Relaxed structures: RbCu3TeSe

In RbCu3TeSe, a fraction x of the Cu atoms was replaced by Ag. Every composition used one cell of 6 atoms with 3 of these sites, and the atoms and the lattice relaxed.

RbCu3TeSe (P3m1), relaxed in LDA (our DFT code):
{"group": "P3m1", "cell": {"a": 5.13, "c": 6.98}, "sites": [["Cu", "3d", 0.3329, 0.1664, 0.5098], ["Rb", "1b", "1/3", "2/3", 0.9619], ["Se", "1c", "2/3", "1/3", 0.7557], ["Te", "1a", 0, 0, 0.2333]]}

RbCu2AgTeSe (Cm), relaxed in PBEsol (VASP):
{"group": "Cm", "cell": {"a": 9.728, "b": 5.246, "c": 6.952, "beta": 91.45}, "sites": [["Ag", "2a", 0.0025, 0.5, 0.498], ["Cu", "4b", 0.2511, 0.2501, 0.4877], ["Rb", "2a", 0.499, 0.5, 0.0379], ["Se", "2a", 0.1791, 0.5, 0.2357], ["Te", "2a", 0.3173, 0, 0.7727]]}

RbCu2AgTeSe (Cm), relaxed in r2SCAN (our DFT code):
{"group": "Cm", "cell": {"a": 9.763, "b": 5.276, "c": 7.199, "beta": 92.08}, "sites": [["Ag", "2a", 0.0023, 0.5, 0.4982], ["Cu", "4b", 0.251, 0.2496, 0.4879], ["Rb", "2a", 0.4992, 0.5, 0.037], ["Se", "2a", 0.1804, 0.5, 0.2432], ["Te", "2a", 0.3161, 0, 0.7655]]}

RbCu2AgTeSe (Cm), relaxed in LDA (our DFT code):
{"group": "Cm", "cell": {"a": 9.514, "b": 5.126, "c": 6.782, "beta": 91.54}, "sites": [["Ag", "2a", 0.0027, 0.5, 0.4982], ["Cu", "4b", 0.2515, 0.2497, 0.4868], ["Rb", "2a", 0.4987, 0.5, 0.0396], ["Se", "2a", 0.1794, 0.5, 0.2292], ["Te", "2a", 0.3163, 0, 0.779]]}

RbCuAg2TeSe (Cm), relaxed in PBEsol (VASP):
{"group": "Cm", "cell": {"a": 9.365, "b": 5.835, "c": 6.77, "beta": 91.01}, "sites": [["Ag", "4b", 0.2518, 0.2491, 0.4942], ["Cu", "2a", 0.0007, 0.5, 0.486], ["Rb", "2a", 0.4993, 0.5, 0.0373], ["Se", "2a", 0.3467, 0, 0.2225], ["Te", "2a", 0.1498, 0.5, 0.7856]]}

RbCuAg2TeSe (Cm), relaxed in r2SCAN (our DFT code):
{"group": "Cm", "cell": {"a": 9.432, "b": 5.863, "c": 7.039, "beta": 91.66}, "sites": [["Ag", "4b", 0.2483, 0.2505, 0.5057], ["Cu", "2a", 0.4993, 0, 0.5136], ["Rb", "2a", 0.0006, 0, 0.9634], ["Se", "2a", 0.1527, 0.5, 0.7694], ["Te", "2a", 0.3507, 0, 0.2224]]}

RbCuAg2TeSe (Cm), relaxed in LDA (our DFT code):
{"group": "Cm", "cell": {"a": 9.15, "b": 5.711, "c": 6.576, "beta": 91.12}, "sites": [["Ag", "4b", 0.2521, 0.2494, 0.4939], ["Cu", "2a", 0.0013, 0.5, 0.4842], ["Rb", "2a", 0.4989, 0.5, 0.0403], ["Se", "2a", 0.3468, 0, 0.2139], ["Te", "2a", 0.1487, 0.5, 0.7935]]}

RbAg3TeSe (P3m1), relaxed in PBEsol (VASP):
{"group": "P3m1", "cell": {"a": 5.832, "c": 6.539}, "sites": [["Ag", "3d", 0.3346, 0.1673, 0.5083], ["Rb", "1b", "1/3", "2/3", 0.9647], ["Se", "1c", "2/3", "1/3", 0.7922], ["Te", "1a", 0, 0, 0.1985]]}

RbAg3TeSe (P3m1), relaxed in r2SCAN (our DFT code):
{"group": "P3m1", "cell": {"a": 5.872, "c": 6.828}, "sites": [["Ag", "3d", 0.3343, 0.1671, 0.5081], ["Rb", "1b", "1/3", "2/3", 0.9654], ["Se", "1c", "2/3", "1/3", 0.7833], ["Te", "1a", 0, 0, 0.2074]]}

RbAg3TeSe (P3m1), relaxed in LDA (our DFT code):
{"group": "P3m1", "cell": {"a": 5.709, "c": 6.318}, "sites": [["Ag", "3d", 0.3343, 0.1671, 0.5092], ["Rb", "1b", "1/3", "2/3", 0.961], ["Se", "1c", "2/3", "1/3", 0.8031], ["Te", "1a", 0, 0, 0.1884]]}
